Relaxed structures: SrNiZnAl2

In SrNiZnAl2, every Sr atom was replaced by Ca, Ba or Eu. Each began in the structure of SrNiZnAl2, and the atoms and the lattice relaxed within its symmetry.

SrNiZnAl2 (I4mm), relaxed in PBEsol (our DFT code):
{"group": "I4mm", "cell": {"a": 4.162, "c": 10.859}, "sites": [["Al", "4b", 0, 0.5, 0.2433], ["Ni", "2a", 0, 0, 0.6304], ["Sr", "2a", 0, 0, 0.0016], ["Zn", "2a", 0, 0, 0.3997]]}

SrNiZnAl2 (I4mm), relaxed in rVV10+U (VASP):
{"group": "I4mm", "cell": {"a": 4.221, "c": 11.085}, "sites": [["Al", "4b", 0, 0.5, 0.2431], ["Ni", "2a", 0, 0, 0.6315], ["Sr", "2a", 0, 0, 0.0018], ["Zn", "2a", 0, 0, 0.3988]]}

SrNiZnAl2 (I4mm), relaxed in HISS (our DFT code):
{"group": "I4mm", "cell": {"a": 4.241, "c": 10.811}, "sites": [["Al", "4b", 0, 0.5, 0.2405], ["Ni", "2a", 0, 0, 0.6374], ["Sr", "2a", 0, 0, 0.0001], ["Zn", "2a", 0, 0, 0.3998]]}

CaNiZnAl2 (I4mm), relaxed in rVV10+U (VASP):
{"group": "I4mm", "cell": {"a": 4.096, "c": 10.953}, "sites": [["Al", "4b", 0, 0.5, 0.2433], ["Ca", "2a", 0, 0, 0.0033], ["Ni", "2a", 0, 0, 0.6261], ["Zn", "2a", 0, 0, 0.4022]]}

CaNiZnAl2 (I4mm), relaxed in r2SCAN (our DFT code):
{"group": "I4mm", "cell": {"a": 4.084, "c": 10.722}, "sites": [["Al", "4b", 0, 0.5, 0.2434], ["Ca", "2a", 0, 0, 0.0019], ["Ni", "2a", 0, 0, 0.6276], ["Zn", "2a", 0, 0, 0.4019]]}

CaNiZnAl2 (I4mm), relaxed in HSE06 (our DFT code):
{"group": "I4mm", "cell": {"a": 4.13, "c": 10.713}, "sites": [["Al", "4b", 0, 0.5, 0.2408], ["Ca", "2a", 0, 0, 0.0013], ["Ni", "2a", 0, 0, 0.6315], ["Zn", "2a", 0, 0, 0.4038]]}

CaNiZnAl2 (I4mm), relaxed in HISS (our DFT code):
{"group": "I4mm", "cell": {"a": 4.14, "c": 10.601}, "sites": [["Al", "4b", 0, 0.5, 0.2405], ["Ca", "2a", 0, 0, 0.0005], ["Ni", "2a", 0, 0, 0.633], ["Zn", "2a", 0, 0, 0.4036]]}

BaNiZnAl2 (I4mm), relaxed in rVV10+U (VASP):
{"group": "I4mm", "cell": {"a": 4.281, "c": 11.788}, "sites": [["Al", "4b", 0, 0.5, 0.2435], ["Ba", "2a", 0, 0, 0.0035], ["Ni", "2a", 0, 0, 0.6413], ["Zn", "2a", 0, 0, 0.3865]]}

BaNiZnAl2 (I4mm), relaxed in r2SCAN (our DFT code):
{"group": "I4mm", "cell": {"a": 4.23, "c": 11.905}, "sites": [["Al", "4b", 0, 0.5, 0.2441], ["Ba", "2a", 0, 0, 0.004], ["Ni", "2a", 0, 0, 0.6457], ["Zn", "2a", 0, 0, 0.3802]]}

BaNiZnAl2 (I4mm), relaxed in HSE06 (our DFT code):
{"group": "I4mm", "cell": {"a": 4.287, "c": 11.749}, "sites": [["Al", "4b", 0, 0.5, 0.2428], ["Ba", "2a", 0, 0, 0.0032], ["Ni", "2a", 0, 0, 0.6482], ["Zn", "2a", 0, 0, 0.3812]]}

BaNiZnAl2 (I4mm), relaxed in HISS (our DFT code):
{"group": "I4mm", "cell": {"a": 4.274, "c": 11.853}, "sites": [["Al", "4b", 0, 0.5, 0.243], ["Ba", "2a", 0, 0, 0.0035], ["Ni", "2a", 0, 0, 0.6513], ["Zn", "2a", 0, 0, 0.3772]]}

EuNiZnAl2 (I4mm), spin-polarized, relaxed in rVV10+U (VASP):
{"group": "I4mm", "cell": {"a": 4.18, "c": 11.003}, "sites": [["Al", "4b", 0, 0.5, 0.2435], ["Eu", "2a", 0, 0, 0.0019], ["Ni", "2a", 0, 0, 0.6294], ["Zn", "2a", 0, 0, 0.3999]]}

EuNiZnAl2 (I4mm), spin-polarized, relaxed in r2SCAN (our DFT code):
{"group": "I4mm", "cell": {"a": 4.129, "c": 10.731}, "sites": [["Al", "4b", 0, 0.5, 0.2441], ["Eu", "2a", 0, 0, 0.0011], ["Ni", "2a", 0, 0, 0.6287], ["Zn", "2a", 0, 0, 0.4001]]}

EuNiZnAl2 (I4mm), spin-polarized, relaxed in HSE06 (our DFT code):
{"group": "I4mm", "cell": {"a": 4.22, "c": 10.705}, "sites": [["Al", "4b", 0, 0.5, 0.241], ["Eu", "2a", 0, 0, 0.9997], ["Ni", "2a", 0, 0, 0.6352], ["Zn", "2a", 0, 0, 0.4013]]}

EuNiZnAl2 (I4mm), spin-polarized, relaxed in HISS (our DFT code):
{"group": "I4mm", "cell": {"a": 4.218, "c": 10.67}, "sites": [["Al", "4b", 0, 0.5, 0.2407], ["Eu", "2a", 0, 0, 0.9994], ["Ni", "2a", 0, 0, 0.6362], ["Zn", "2a", 0, 0, 0.4012]]}

CaNiZnAl2 (I4mm), held on the lattice of SrNiZnAl2, relaxed in PBEsol (our DFT code):
{"group": "I4mm", "cell": {"a": 4.162, "c": 10.859}, "sites": [["Al", "4b", 0, 0.5, 0.2418], ["Ca", "2a", 0, 0, 0.0019], ["Ni", "2a", 0, 0, 0.6293], ["Zn", "2a", 0, 0, 0.4034]]}

CaNiZnAl2 (I4mm), held on the lattice of SrNiZnAl2, relaxed in rVV10+U (VASP):
{"group": "I4mm", "cell": {"a": 4.221, "c": 11.086}, "sites": [["Al", "4b", 0, 0.5, 0.2414], ["Ca", "2a", 0, 0, 0.0026], ["Ni", "2a", 0, 0, 0.6297], ["Zn", "2a", 0, 0, 0.4031]]}

CaNiZnAl2 (I4mm), held on the lattice of SrNiZnAl2, relaxed in r2SCAN (our DFT code):
{"group": "I4mm", "cell": {"a": 4.194, "c": 10.926}, "sites": [["Al", "4b", 0, 0.5, 0.2416], ["Ca", "2a", 0, 0, 0.0015], ["Ni", "2a", 0, 0, 0.6306], ["Zn", "2a", 0, 0, 0.4028]]}

CaNiZnAl2 (I4mm), held on the lattice of SrNiZnAl2, relaxed in HSE06 (our DFT code):
{"group": "I4mm", "cell": {"a": 4.248, "c": 10.849}, "sites": [["Al", "4b", 0, 0.5, 0.2388], ["Ca", "2a", 0, 0, 0.0005], ["Ni", "2a", 0, 0, 0.6353], ["Zn", "2a", 0, 0, 0.4049]]}

CaNiZnAl2 (I4mm), held on the lattice of SrNiZnAl2, relaxed in HISS (our DFT code):
{"group": "I4mm", "cell": {"a": 4.24, "c": 10.819}, "sites": [["Al", "4b", 0, 0.5, 0.2386], ["Ca", "2a", 0, 0, 0.0002], ["Ni", "2a", 0, 0, 0.6359], ["Zn", "2a", 0, 0, 0.4048]]}
